Relaxed structures: CdSnO3

In CdSnO3, every Sn atom was replaced by Hf or W. Each began in the structure of CdSnO3, and the atoms and the lattice relaxed within its symmetry.

CdHfO3 (C2/m), relaxed in PBEsol (VASP):
{"group": "C2/m", "cell": {"a": 14.101, "b": 3.263, "c": 6.31, "beta": 106.38}, "sites": [["Cd", "4i", 0.0836, 0, 0.7548], ["Hf", "4i", 0.1602, 0.5, 0.3004], ["O", "4i", 0.0192, 0.5, 0.2769], ["O", "4i", 0.1649, 0, 0.1101], ["O", "4i", 0.1824, 0, 0.5431]]}
